Relaxed structures: TaVN2

Films of TaVN2 with (100) faces were cut to different thicknesses. Each has the bulk's composition, and bare surfaces. Indices refer to the conventional cell of the ordered crystal (Imm2). On the hexagonal axes of the simpler crystal in which V and Ta aren't told apart, (100) is of the type {11-20}. The in-plane lattice was held at the bulk's, and all atoms relaxed.

TaVN2 (Imm2), relaxed in PBE (Quantum ESPRESSO):
{"group": "Imm2", "cell": {"a": 2.874, "b": 5.55, "c": 4.939}, "sites": [["N", "4d", 0, 0.2472, 0.3342], ["Ta", "2a", 0, 0, 0.0019], ["V", "2b", 0, 0.5, 0.9963]]}

The (100) surface of TaVN2 (Imm2), 4.3 Å film, relaxed in PBE (Quantum ESPRESSO):
12
Lattice="5.5504 0 0 0 4.9395 0 0 0 15.8776" pbc="T T F"
Ta 2.775 2.549 6.546
N 1.399 4.021 6.614
N 4.152 4.021 6.614
V 0 2.641 6.712
Ta 0 0.009 7.939
N 1.414 1.622 7.939
N 4.136 1.622 7.939
V 2.775 4.86 7.939
V 0 2.641 9.165
Ta 2.775 2.549 9.332
N 1.399 4.021 9.264
N 4.152 4.021 9.264

The (100) surface of TaVN2 (Imm2), 5.8 Å film, relaxed in PBE (Quantum ESPRESSO):
16
Lattice="5.5504 0 0 0 4.9395 0 0 0 17.3165" pbc="T T F"
Ta 2.775 2.58 6.552
N 1.387 4.009 6.643
N 4.163 4.009 6.643
V 0 2.614 6.708
Ta 0 0.007 7.909
N 1.386 1.638 7.889
N 4.164 1.638 7.889
V 2.775 4.911 7.923
V 0 2.441 9.393
Ta 2.775 2.476 9.408
N 1.389 4.108 9.427
N 4.161 4.108 9.427
V 2.775 0.144 10.608
N 1.388 1.539 10.674
N 4.163 1.539 10.674
Ta 0 0.11 10.765

The (100) surface of TaVN2 (Imm2), 7.2 Å film, relaxed in PBE (Quantum ESPRESSO):
20
Lattice="5.5504 0 0 0 4.9395 0 0 0 18.7553" pbc="T T F"
Ta 2.775 2.572 6.544
N 1.388 4.001 6.643
N 4.163 4.001 6.643
V 0 2.608 6.706
Ta 0 0.019 7.906
N 1.391 1.639 7.912
N 4.159 1.639 7.912
V 2.775 4.899 7.939
V 0 2.472 9.378
Ta 2.775 2.473 9.378
N 1.402 4.14 9.378
N 4.148 4.14 9.378
Ta 0 0.019 10.849
N 1.391 1.639 10.843
N 4.159 1.639 10.843
V 2.775 4.899 10.816
V 0 2.608 12.049
N 1.388 4.001 12.112
N 4.163 4.001 12.112
Ta 2.775 2.572 12.212

The (100) surface of TaVN2 (Imm2), 8.6 Å film, relaxed in PBE (Quantum ESPRESSO):
24
Lattice="5.5504 0 0 0 4.9395 0 0 0 20.1941" pbc="T T F"
Ta 2.775 2.566 6.543
N 1.388 3.998 6.636
N 4.162 3.998 6.636
V 0 2.604 6.698
Ta 0 0.015 7.899
N 1.389 1.637 7.92
N 4.162 1.637 7.92
V 2.775 4.898 7.93
V 0 2.468 9.384
Ta 2.775 2.485 9.381
N 1.398 4.135 9.388
N 4.153 4.135 9.388
Ta 0 0.015 10.813
N 1.377 1.666 10.806
N 4.173 1.666 10.806
V 2.775 4.938 10.811
V 0 2.428 12.264
Ta 2.775 2.484 12.296
N 1.387 4.107 12.274
N 4.164 4.107 12.274
V 2.775 0.134 13.496
N 1.387 1.528 13.558
N 4.164 1.528 13.558
Ta 0 0.096 13.651
